Relaxed structures: Co5NiGe2Si4

In Co5NiGe2Si4, one Ni atom in 4 was replaced by Fe or Au. All runs used one cell of 48 atoms, in which the atoms and the lattice relaxed.

Co5NiGe2Si4 (Pmm2), spin-polarized, relaxed in r2SCAN:
{"group": "Pmm2", "cell": {"a": 3.921, "b": 3.928, "c": 8.636}, "sites": [["Co", "1a", 0, 0, 0.3423], ["Co", "1a", 0, 0, 0.6712], ["Co", "1d", 0.5, 0.5, 0.3369], ["Co", "1d", 0.5, 0.5, 0.6743], ["Co", "1d", 0.5, 0.5, 0.9877], ["Ge", "1b", 0, 0.5, 0.1629], ["Ge", "1b", 0, 0.5, 0.5045], ["Ni", "1a", 0, 0, 0.9853], ["Si", "1b", 0, 0.5, 0.833], ["Si", "1c", 0.5, 0, 0.1658], ["Si", "1c", 0.5, 0, 0.5031], ["Si", "1c", 0.5, 0, 0.8329]]}

Co5NiGe2Si4 (Pmm2), spin-polarized, relaxed in PBEsol:
{"group": "Pmm2", "cell": {"a": 3.844, "b": 3.849, "c": 8.964}, "sites": [["Co", "1a", 0, 0, 0.3547], ["Co", "1a", 0, 0, 0.6686], ["Co", "1d", 0.5, 0.5, 0.3098], ["Co", "1d", 0.5, 0.5, 0.6908], ["Co", "1d", 0.5, 0.5, 0.9925], ["Ge", "1b", 0, 0.5, 0.1624], ["Ge", "1b", 0, 0.5, 0.5047], ["Ni", "1a", 0, 0, 0.9826], ["Si", "1b", 0, 0.5, 0.8321], ["Si", "1c", 0.5, 0, 0.1657], ["Si", "1c", 0.5, 0, 0.504], ["Si", "1c", 0.5, 0, 0.8322]]}

Fe substituting for Ni in Co5NiGe2Si4 (Pmm2), 1 in 4, spin-polarized, relaxed in r2SCAN:
{"group": "Fmm2", "cell": {"a": 7.878, "b": 15.76, "c": 17.112}, "sites": [["Co", "4a", 0, 0, 0.1682], ["Co", "4a", 0, 0, 0.3339], ["Co", "4a", 0, 0, 0.6715], ["Co", "4a", 0, 0, 0.8364], ["Co", "8c", 0, 0.2497, 0.8359], ["Co", "8c", 0, 0.25, 0.171], ["Co", "16e", 0.2476, 0.1254, 0.4956], ["Co", "16e", 0.2488, 0.1256, 0.6676], ["Co", "16e", 0.2499, 0.1249, 0.8369], ["Fe", "4a", 0, 0, 0.9995], ["Ge", "8b", 0.25, 0.25, 0.0811], ["Ge", "8b", 0.25, 0.25, 0.2523], ["Ge", "8d", 0.2455, 0, 0.5814], ["Ge", "8d", 0.2497, 0, 0.2518], ["Ni", "4a", 0, 0, 0.4905], ["Ni", "8c", 0, 0.2486, 0.4919], ["Si", "8b", 0.25, 0.25, 0.4163], ["Si", "8c", 0, 0.1238, 0.9182], ["Si", "8c", 0, 0.1245, 0.4155], ["Si", "8c", 0, 0.125, 0.0819], ["Si", "8c", 0, 0.125, 0.7518], ["Si", "8c", 0, 0.1251, 0.2505], ["Si", "8c", 0, 0.1256, 0.5827], ["Si", "8d", 0.2462, 0, 0.9175]]}

Fe substituting for Ni in Co5NiGe2Si4 (Pmm2), 1 in 4, spin-polarized, relaxed in PBEsol:
{"group": "Fmm2", "cell": {"a": 7.678, "b": 15.352, "c": 17.965}, "sites": [["Co", "4a", 0, 0, 0.1813], ["Co", "4a", 0, 0, 0.3363], ["Co", "4a", 0, 0, 0.6771], ["Co", "4a", 0, 0, 0.8353], ["Co", "8c", 0, 0.2486, 0.8348], ["Co", "8c", 0, 0.25, 0.6768], ["Co", "16e", 0.249, 0.1258, 0.3444], ["Co", "16e", 0.2492, 0.1246, 0.1546], ["Co", "16e", 0.2496, 0.1248, 0.9964], ["Fe", "4a", 0, 0, 0.9882], ["Ge", "8b", 0.25, 0.25, 0.0814], ["Ge", "8b", 0.25, 0.25, 0.252], ["Ge", "8d", 0.2431, 0, 0.0804], ["Ge", "8d", 0.2488, 0, 0.753], ["Ni", "4a", 0, 0, 0.4923], ["Ni", "8c", 0, 0.2473, 0.4922], ["Si", "8b", 0.25, 0.25, 0.4165], ["Si", "8c", 0, 0.1223, 0.0807], ["Si", "8c", 0, 0.1236, 0.5831], ["Si", "8c", 0, 0.1245, 0.416], ["Si", "8c", 0, 0.1251, 0.7516], ["Si", "8c", 0, 0.1255, 0.2526], ["Si", "8c", 0, 0.1255, 0.9167], ["Si", "8d", 0.2495, 0, 0.9162]]}

Au substituting for Ni in Co5NiGe2Si4 (Pmm2), 1 in 4, spin-polarized, relaxed in r2SCAN:
{"group": "Fmm2", "cell": {"a": 7.744, "b": 15.223, "c": 18.427}, "sites": [["Au", "4a", 0, 0, 0.9915], ["Co", "4a", 0, 0, 0.1704], ["Co", "4a", 0, 0, 0.3185], ["Co", "4a", 0, 0, 0.6649], ["Co", "4a", 0, 0, 0.8336], ["Co", "8c", 0, 0.2492, 0.3225], ["Co", "8c", 0, 0.2492, 0.6661], ["Co", "16e", 0.2413, 0.1261, 0.5083], ["Co", "16e", 0.2459, 0.1266, 0.3396], ["Co", "16e", 0.2491, 0.1252, 0.6574], ["Ge", "8b", 0.25, 0.25, 0.247], ["Ge", "8b", 0.25, 0.25, 0.4192], ["Ge", "8d", 0.2171, 0, 0.4137], ["Ge", "8d", 0.243, 0, 0.749], ["Ni", "4a", 0, 0, 0.5132], ["Ni", "8c", 0, 0.245, 0.009], ["Si", "8b", 0.25, 0.25, 0.0856], ["Si", "8c", 0, 0.1238, 0.7487], ["Si", "8c", 0, 0.1253, 0.2461], ["Si", "8c", 0, 0.1255, 0.0893], ["Si", "8c", 0, 0.1271, 0.5861], ["Si", "8c", 0, 0.1314, 0.4163], ["Si", "8c", 0, 0.133, 0.9064], ["Si", "8d", 0.2481, 0, 0.5884]]}

Au substituting for Ni in Co5NiGe2Si4 (Pmm2), 1 in 4, spin-polarized, relaxed in PBEsol:
{"group": "Fmm2", "cell": {"a": 7.809, "b": 15.337, "c": 18.125}, "sites": [["Au", "4a", 0, 0, 0.9846], ["Co", "4a", 0, 0, 0.1705], ["Co", "4a", 0, 0, 0.3154], ["Co", "4a", 0, 0, 0.6666], ["Co", "4a", 0, 0, 0.8257], ["Co", "8c", 0, 0.2496, 0.1656], ["Co", "8c", 0, 0.2498, 0.8183], ["Co", "16e", 0.2412, 0.1271, 0.3461], ["Co", "16e", 0.2416, 0.1248, 0.5071], ["Co", "16e", 0.2495, 0.1251, 0.6555], ["Ge", "8b", 0.25, 0.25, 0.247], ["Ge", "8b", 0.25, 0.25, 0.4221], ["Ge", "8d", 0.2059, 0, 0.4156], ["Ge", "8d", 0.2447, 0, 0.749], ["Ni", "4a", 0, 0, 0.5171], ["Ni", "8c", 0, 0.243, 0.0108], ["Si", "8b", 0.25, 0.25, 0.0848], ["Si", "8c", 0, 0.1227, 0.0878], ["Si", "8c", 0, 0.1242, 0.747], ["Si", "8c", 0, 0.1254, 0.2465], ["Si", "8c", 0, 0.1278, 0.5855], ["Si", "8c", 0, 0.1337, 0.9053], ["Si", "8c", 0, 0.1361, 0.4199], ["Si", "8d", 0.2491, 0, 0.0875]]}
